Relaxed structures from a DFT study of interstitial Zn in Y2O3 (Ia-3)

They can include metastable forms and reference structures, such as a clean host or a free molecule. Learned potentials proposed many of the starting structures, and made any amorphous part.

A periodic cell (O48Y32Zn, charge -1, net moment 1 μB), relaxed in DD-RSH-CAM:
81
Lattice="0 0 -10.6087 0 10.6087 0 10.6087 0 0" pbc="T T T"
Y 5.255 5.323 -10.605
Y 2.633 8.381 -10.595
O 3.953 1.457 -9.618
O 6.766 3.936 -9.581
O 9.101 9.167 -9.605
O 1.414 6.784 -9.512
O 1.742 10.075 -9.489
O 9.509 1.597 -9.296
O 1.037 3.854 -9.238
O 9.153 6.253 -9.154
O 6.331 6.768 -9.215
O 4.367 9.115 -9.227
O 6.719 1.04 -9.13
O 3.899 4.279 -9.123
Y 5.346 2.677 -8.336
Y 10.41 7.789 -8.14
Y 3.319 0.039 -7.964
Y 2.261 5.309 -7.951
Y 7.559 5.287 -7.946
Y 8.348 10.548 -7.939
Zn 0.73 10.273 -7.803
Y 10.583 2.67 -7.637
Y 5.324 7.949 -7.577
O 1.605 1.275 -7.002
O 9.193 4.258 -6.778
O 3.863 6.372 -6.802
O 6.656 9.569 -6.761
O 4.386 1.522 -6.663
O 6.332 3.834 -6.687
O 0.965 6.67 -6.659
O 9.261 8.812 -6.591
O 9.105 1.368 -6.312
O 1.459 3.935 -6.326
O 6.719 6.642 -6.328
O 3.936 9.227 -6.291
Y 2.56 7.691 -5.394
Y 5.344 0.01 -5.269
Y 2.653 2.306 -5.337
Y 7.929 2.999 -5.305
Y 5.224 5.301 -5.308
Y 10.588 5.261 -5.265
Y 10.51 10.5 -5.255
Y 7.83 8.203 -5.202
O 3.779 3.928 -4.25
O 6.793 1.402 -4.223
O 9.076 6.629 -4.198
O 1.437 9.215 -4.198
O 1.01 1.455 -4.001
O 9.511 3.791 -3.913
O 4.225 6.811 -3.933
O 6.293 9.156 -3.855
O 3.895 1.065 -3.815
O 6.637 4.262 -3.823
O 1.353 6.357 -3.823
O 9.183 9.511 -3.779
Y 5.272 2.66 -3
Y 10.585 7.923 -2.976
Y 2.274 0.006 -2.663
Y 2.974 5.339 -2.666
Y 7.59 0.007 -2.642
Y 8.262 5.275 -2.634
Y 10.599 2.654 -2.33
Y 5.246 7.966 -2.292
O 9.209 1.075 -1.53
O 1.37 4.279 -1.494
O 6.64 6.349 -1.492
O 3.902 9.583 -1.484
O 6.337 1.49 -1.4
O 4.231 3.836 -1.386
O 9.524 6.77 -1.374
O 1.004 9.114 -1.389
O 1.465 1.432 -1.129
O 9.13 3.927 -1.057
O 6.785 9.216 -1.058
O 3.778 6.704 -1.038
Y 5.349 0.009 -0.022
Y 10.573 0.026 -0.041
Y 7.945 2.327 -0.016
Y 2.642 2.991 0.001
Y 10.604 5.319 -0.013
Y 7.925 7.583 -0.003

A periodic cell (O48Y32Zn, charge -2), relaxed in DD-RSH-CAM:
81
Lattice="0 0 -10.6087 0 10.6087 0 10.6087 0 0" pbc="T T T"
Y 10.564 0.001 -10.577
Y 7.968 2.298 -10.562
Y 5.349 5.271 -10.556
Y 7.958 7.589 -10.568
Y 2.589 8.181 -10.523
O 6.823 3.885 -9.477
O 1.47 6.635 -9.519
O 9.073 9.201 -9.517
O 3.777 1.387 -9.341
O 4.225 9.138 -9.284
O 9.502 1.445 -9.163
O 1.015 3.79 -9.216
O 6.402 6.774 -9.174
O 6.642 1.038 -9.115
O 3.944 4.205 -9.107
O 9.223 6.325 -9.104
O 1.341 9.495 -9.08
Y 10.572 7.925 -8.274
Y 5.289 2.614 -8.233
Y 2.288 5.206 -7.982
Y 7.608 5.267 -7.913
Y 2.98 10.558 -7.922
Y 8.259 10.579 -7.92
Y 10.59 2.599 -7.605
Y 5.301 7.92 -7.616
O 1.355 0.996 -6.762
O 9.181 4.163 -6.797
O 3.915 6.282 -6.811
O 6.663 9.509 -6.775
O 1.014 6.726 -6.735
O 9.545 9.091 -6.664
O 4.267 1.421 -6.649
O 6.342 3.771 -6.638
O 1.45 3.869 -6.394
O 3.808 9.134 -6.379
O 9.09 1.32 -6.304
O 6.777 6.649 -6.325
Y 2.625 7.485 -5.365
Y 2.647 2.291 -5.325
Y 10.565 5.238 -5.342
Y 7.958 8.269 -5.284
Y 7.892 2.927 -5.247
Y 5.283 5.21 -5.248
Y 5.239 10.523 -5.247
Y 0.004 10.556 -5.243
O 1.456 9.112 -4.311
O 6.72 1.309 -4.213
O 3.783 3.871 -4.239
O 9.113 6.646 -4.246
O 3.837 1.009 -3.984
O 1.372 6.126 -4.025
O 1.01 1.521 -3.892
O 9.506 3.776 -3.923
O 4.323 6.714 -3.922
O 6.401 9.051 -3.904
O 6.677 4.228 -3.787
O 9.227 9.532 -3.794
Y 0.031 7.863 -2.971
Y 5.127 2.51 -2.843
Y 8.299 5.254 -2.654
Y 2.952 5.387 -2.574
Zn 2.707 8.291 -2.56
Y 7.61 10.59 -2.622
Y 2.327 0.365 -2.491
Y 10.546 2.672 -2.26
Y 5.467 7.815 -2.309
O 9.202 1.026 -1.46
O 1.388 4.241 -1.486
O 3.86 1.326 -1.368
O 6.511 1.514 -1.354
O 4.303 3.989 -1.38
O 6.782 6.286 -1.428
O 9.558 6.786 -1.357
O 1.013 9.352 -1.393
O 9.12 3.921 -1.025
O 6.705 9.215 -1.047
O 1.239 1.508 -0.895
O 4.066 6.746 -0.827
Y 5.195 0.181 -0.05
Y 2.777 2.875 -0.095
Y 0.039 5.278 -0.008

A periodic cell (O48Y32Zn, charge +1, atomic moments summing to 0.8 μB), relaxed in r2SCAN:
81
Lattice="0 0 -10.6087 0 10.6087 0 10.6087 0 0" pbc="T T T"
O 3.825 1.375 -9.584
O 6.796 3.913 -9.572
O 1.498 6.681 -9.583
O 9.134 9.202 -9.554
O 9.578 1.476 -9.258
O 1.036 3.791 -9.238
O 6.355 6.782 -9.237
O 4.274 9.105 -9.232
O 1.398 9.601 -9.229
O 6.695 1.027 -9.116
O 3.927 4.248 -9.131
O 9.229 6.33 -9.132
Y 0.033 7.905 -8.377
Y 5.308 2.649 -8.315
Y 8.327 0 -7.978
Y 2.302 5.264 -7.971
Y 7.614 5.297 -7.973
Y 3.07 10.572 -8.01
Y 10.591 2.639 -7.629
Y 5.337 7.941 -7.612
O 9.232 4.256 -6.812
O 3.921 6.329 -6.808
O 6.756 9.54 -6.805
O 1.277 0.904 -6.676
O 4.243 1.47 -6.711
O 6.318 3.826 -6.7
O 1.004 6.681 -6.708
O 9.699 9.238 -6.586
O 9.019 1.453 -6.375
O 1.492 3.845 -6.373
Zn 1.118 9.493 -6.428
O 6.811 6.674 -6.346
O 3.92 9.205 -6.313
Y 2.668 2.276 -5.304
Y 7.897 3.065 -5.314
Y 0.011 5.254 -5.306
Y 5.298 5.3 -5.31
Y 2.697 7.535 -5.343
Y 7.964 8.283 -5.294
Y 5.348 10.607 -5.322
Y 10.233 0.368 -4.935
O 1.365 9.327 -4.4
O 6.842 1.381 -4.254
O 3.805 3.909 -4.277
O 9.128 6.655 -4.28
O 1.065 1.583 -3.851
O 9.551 3.76 -3.922
O 4.273 6.78 -3.93
O 6.347 9.101 -3.935
O 3.948 1.024 -3.828
O 6.662 4.278 -3.808
O 1.402 6.358 -3.835
O 9.149 9.537 -3.721
Y 5.3 2.653 -2.998
Y 10.603 7.934 -3.028
Y 2.319 0.011 -2.665
Y 3.006 5.296 -2.655
Y 8.297 5.303 -2.651
Y 7.538 10.598 -2.599
Y 5.307 7.94 -2.316
Y 0.005 2.706 -2.239
O 9.221 1.051 -1.545
O 1.39 4.286 -1.479
O 6.69 6.341 -1.498
O 1.062 9.109 -1.457
O 3.928 9.568 -1.513
O 6.327 1.497 -1.365
O 4.263 3.807 -1.391
O 9.575 6.798 -1.394
O 3.822 6.676 -1.055
O 1.501 1.37 -1.048
O 9.107 3.94 -1.026
O 6.777 9.213 -1.019
Y 7.95 2.306 -0.001
Y 2.664 2.989 -0.008
Y 0 5.304 -0.004
Y 5.306 5.297 -0.007
Y 7.954 7.598 -0.008
Y 2.662 8.301 -0.039
Y 5.304 10.603 -0.002
Y 10.605 10.592 -0.049

A periodic cell (O48Y32Zn, charge -1, atomic moments summing to 0.6 μB), relaxed in r2SCAN:
81
Lattice="0 0 -10.6087 0 10.6087 0 10.6087 0 0" pbc="T T T"
Zn 0.328 2.495 -9.907
O 3.917 1.353 -9.637
O 6.765 3.935 -9.576
O 1.506 6.693 -9.609
O 9.139 9.303 -9.603
O 4.257 9.119 -9.254
O 3.835 4.219 -9.185
O 6.33 6.809 -9.241
O 1.389 9.512 -9.161
O 6.665 1.017 -9.139
O 9.188 6.421 -9.137
O 9.334 1.691 -9.006
O 0.557 4.174 -8.877
Y 5.297 2.647 -8.338
Y 10.605 7.966 -8.326
Y 8.295 0.022 -7.957
Y 2.92 0.084 -8.041
Y 2.244 5.293 -7.974
Y 7.629 5.301 -7.969
Y 5.276 7.967 -7.638
Y 10.576 2.651 -7.307
O 3.91 6.341 -6.84
O 6.676 9.555 -6.836
O 1.377 0.982 -6.691
O 4.247 1.502 -6.732
O 6.33 3.805 -6.705
O 9.161 4.314 -6.673
O 1.028 6.802 -6.7
O 9.548 9.106 -6.706
O 6.783 6.678 -6.372
O 3.785 9.248 -6.384
O 9.071 1.344 -6.221
O 1.509 3.933 -6.241
Y 5.31 0.002 -5.376
Y 5.285 5.297 -5.353
Y 2.647 7.607 -5.355
Y 2.663 2.279 -5.288
Y 7.933 3.023 -5.265
Y 10.602 5.328 -5.266
Y 7.948 8.291 -5.337
Y 10.594 10.571 -5.267
O 6.783 1.376 -4.28
O 3.829 3.915 -4.278
O 9.111 6.698 -4.274
O 1.456 9.166 -4.319
O 1.035 1.468 -3.958
O 4.268 6.807 -3.976
O 6.343 9.117 -3.977
O 3.971 1.024 -3.877
O 9.575 3.815 -3.897
O 6.666 4.283 -3.834
O 1.391 6.356 -3.816
O 9.21 9.528 -3.807
Y 5.322 2.643 -3.039
Y 10.603 7.945 -3.009
Y 2.412 10.503 -2.779
Y 7.613 0 -2.681
Y 3.024 5.315 -2.683
Y 8.273 5.323 -2.669
Y 5.331 7.941 -2.355
Y 0.054 2.635 -2.268
O 9.24 1.006 -1.518
O 1.433 4.308 -1.519
O 6.677 6.359 -1.491
O 3.983 9.513 -1.537
O 6.342 1.482 -1.409
O 4.356 3.85 -1.447
O 9.535 6.843 -1.395
O 1.096 9.077 -1.423
O 1.793 1.282 -1.335
O 9.004 3.997 -1.096
O 3.831 6.678 -1.079
O 6.822 9.223 -1.096
Y 2.801 2.849 -0.182
Y 0.1 10.571 -0.093
Y 7.94 2.337 -0.03
Y 5.294 5.322 -0.005
Y 10.587 5.342 -0.044
Y 7.953 7.642 -0.007
Y 2.685 8.28 -0.026
Y 5.342 10.571 -0.022

A periodic cell (O48Y32Zn, charge -1, atomic moments summing to 0.6 μB), relaxed in r2SCAN:
81
Lattice="0 0 -10.6087 0 10.6087 0 10.6087 0 0" pbc="T T T"
Y 5.348 0.02 -10.571
Y 10.57 0.008 -10.585
Y 7.972 2.336 -10.59
Y 5.31 5.317 -10.591
Y 7.988 7.586 -10.598
O 6.795 3.932 -9.555
O 1.535 6.698 -9.573
O 9.121 9.218 -9.556
O 3.835 1.421 -9.492
O 9.579 1.499 -9.215
O 1.068 3.825 -9.235
O 6.385 6.778 -9.235
O 4.305 9.101 -9.221
O 6.7 1.073 -9.07
O 3.938 4.28 -9.104
O 9.281 6.34 -9.106
O 1.396 9.582 -9.113
Y 5.312 2.656 -8.272
Y 0.052 7.961 -8.306
Y 8.315 0.006 -7.967
Y 7.66 5.277 -7.973
Y 3.022 0.004 -7.948
Y 2.334 5.332 -7.947
Y 0.033 2.661 -7.622
Y 5.33 7.923 -7.634
O 1.403 1.06 -6.806
O 9.281 4.266 -6.796
O 3.951 6.352 -6.794
O 6.727 9.513 -6.836
O 6.4 3.786 -6.69
O 1.081 6.824 -6.665
O 9.625 9.152 -6.747
O 4.298 1.469 -6.611
O 9.113 1.398 -6.383
O 1.532 3.932 -6.359
O 6.841 6.626 -6.401
O 3.856 9.219 -6.4
Y 8.084 8.197 -5.411
Y 10.573 0.014 -5.341
Y 2.653 2.314 -5.282
Y 7.986 2.995 -5.304
Y 0.072 5.298 -5.303
Y 5.327 5.266 -5.342
Y 5.396 10.508 -5.343
Y 2.737 7.689 -5.221
O 6.818 1.369 -4.298
O 3.834 3.944 -4.287
O 9.182 6.638 -4.28
O 1.388 9.231 -4.321
O 0.915 1.538 -3.96
O 4.333 6.692 -3.952
O 6.64 8.817 -4.023
O 9.583 3.826 -3.928
O 6.713 4.266 -3.822
O 1.429 6.36 -3.803
O 9.263 9.574 -3.836
O 3.7 1.276 -3.613
Y 5.334 2.669 -2.967
Y 10.593 7.945 -3.025
Zn 4.602 10.281 -2.808
Y 2.002 0.033 -2.652
Y 3.034 5.312 -2.658
Y 8.343 5.288 -2.662
Y 7.572 10.554 -2.67
Y 5.486 7.809 -2.457
Y 10.568 2.676 -2.281
O 9.201 1.034 -1.49
O 1.401 4.28 -1.5
O 6.752 6.257 -1.456
O 4.273 3.845 -1.369
O 9.582 6.779 -1.389
O 0.934 9.1 -1.371
O 6.4 1.603 -1.308
O 3.881 6.775 -1.085
O 3.571 10.052 -1.13
O 1.368 1.448 -0.989
O 9.139 3.943 -1.021
O 6.821 9.175 -0.997
Y 2.666 2.98 -0.004
Y 0.049 5.323 -0.007
Y 2.669 8.365 -0.012
